Relaxed structures: TiSeTe

A uniaxial stress strained a sheet of TiSeTe along a shortest lattice vector. Positive strain is tensile. The atoms and the rest of the lattice relaxed, so that the only stress is the imposed one.

A sheet of TiSeTe, -1% uniaxial strain along a shortest lattice vector, relaxed in PBE (GPAW):
3
Lattice="3.6053 0 0 -1.8026 3.1613 0 0 0 16.2411" pbc="T T F"
Te 1.803 3.156 6.461
Ti 1.803 1.052 8.323
Se 0 2.115 9.757

A sheet of TiSeTe, +1% uniaxial strain along a shortest lattice vector, relaxed in PBE (GPAW):
3
Lattice="3.6781 0 0 -1.8391 3.1463 0 0 0 16.2411" pbc="T T F"
Te 0 0.005 6.473
Ti 1.839 1.051 8.324
Se 0 2.091 9.743

A sheet of TiSeTe, +2% uniaxial strain along a shortest lattice vector, relaxed in PBE (GPAW):
3
Lattice="3.7145 0 0 -1.8573 3.1388 0 0 0 16.2411" pbc="T T F"
Te 0 0.011 6.479
Ti 1.857 1.049 8.325
Se 0 2.079 9.736

A sheet of TiSeTe, +2% uniaxial strain along a shortest lattice vector, other dimensions held, relaxed in PBE (GPAW):
3
Lattice="3.7145 0 0 -1.8573 3.1538 0 0 0 16.2411" pbc="T T F"
Te 0 0.009 6.483
Ti 1.857 1.053 8.326
Se 0 2.092 9.732
